Relaxed structures: CoAl

Biaxial strain was applied to CoAl in the (001) plane. Positive strain is tensile. The atoms and the rest of the lattice relaxed, so that the only stress is the imposed one.

CoAl (Pm-3m), relaxed in rVV10 (VASP):
{"group": "Pm-3m", "cell": {"a": 2.859}, "sites": [["Al", "1a", 0, 0, 0], ["Co", "1b", 0.5, 0.5, 0.5]]}

CoAl (Pm-3m), -0.5% biaxial strain in the (001) plane, relaxed in PBEsol (our DFT code):
{"group": "P4/mmm", "cell": {"a": 2.808, "c": 2.835}, "sites": [["Al", "1a", 0, 0, 0], ["Co", "1d", 0.5, 0.5, 0.5]]}

CoAl (Pm-3m), -0.5% biaxial strain in the (001) plane, relaxed in rVV10 (VASP):
{"group": "P4/mmm", "cell": {"a": 2.845, "c": 2.873}, "sites": [["Al", "1a", 0, 0, 0], ["Co", "1d", 0.5, 0.5, 0.5]]}

CoAl (Pm-3m), -0.5% biaxial strain in the (001) plane, relaxed in r2SCAN (our DFT code):
{"group": "P4/mmm", "cell": {"a": 2.809, "c": 2.834}, "sites": [["Al", "1a", 0, 0, 0], ["Co", "1d", 0.5, 0.5, 0.5]]}

CoAl (Pm-3m), -1% biaxial strain in the (001) plane, relaxed in PBEsol (our DFT code):
{"group": "P4/mmm", "cell": {"a": 2.794, "c": 2.848}, "sites": [["Al", "1a", 0, 0, 0], ["Co", "1d", 0.5, 0.5, 0.5]]}

CoAl (Pm-3m), -1% biaxial strain in the (001) plane, relaxed in rVV10 (VASP):
{"group": "P4/mmm", "cell": {"a": 2.831, "c": 2.888}, "sites": [["Al", "1a", 0, 0, 0], ["Co", "1d", 0.5, 0.5, 0.5]]}

CoAl (Pm-3m), -1% biaxial strain in the (001) plane, relaxed in r2SCAN (our DFT code):
{"group": "P4/mmm", "cell": {"a": 2.795, "c": 2.846}, "sites": [["Al", "1a", 0, 0, 0], ["Co", "1d", 0.5, 0.5, 0.5]]}

CoAl (Pm-3m), -1.5% biaxial strain in the (001) plane, relaxed in PBEsol (our DFT code):
{"group": "P4/mmm", "cell": {"a": 2.78, "c": 2.865}, "sites": [["Al", "1a", 0, 0, 0], ["Co", "1d", 0.5, 0.5, 0.5]]}

CoAl (Pm-3m), -1.5% biaxial strain in the (001) plane, relaxed in rVV10 (VASP):
{"group": "P4/mmm", "cell": {"a": 2.817, "c": 2.904}, "sites": [["Al", "1a", 0, 0, 0], ["Co", "1d", 0.5, 0.5, 0.5]]}

CoAl (Pm-3m), -1.5% biaxial strain in the (001) plane, relaxed in r2SCAN (our DFT code):
{"group": "P4/mmm", "cell": {"a": 2.781, "c": 2.859}, "sites": [["Al", "1a", 0, 0, 0], ["Co", "1d", 0.5, 0.5, 0.5]]}

CoAl (Pm-3m), -1.5% biaxial strain in the (001) plane, other dimensions held, relaxed in PBEsol (our DFT code):
{"group": "P4/mmm", "cell": {"a": 2.78, "c": 2.823}, "sites": [["Al", "1a", 0, 0, 0], ["Co", "1d", 0.5, 0.5, 0.5]]}

CoAl (Pm-3m), -1.5% biaxial strain in the (001) plane, other dimensions held, relaxed in rVV10 (VASP):
{"group": "P4/mmm", "cell": {"a": 2.817, "c": 2.859}, "sites": [["Al", "1a", 0, 0, 0], ["Co", "1d", 0.5, 0.5, 0.5]]}

CoAl (Pm-3m), -1.5% biaxial strain in the (001) plane, other dimensions held, relaxed in r2SCAN (our DFT code):
{"group": "P4/mmm", "cell": {"a": 2.781, "c": 2.823}, "sites": [["Al", "1a", 0, 0, 0], ["Co", "1d", 0.5, 0.5, 0.5]]}
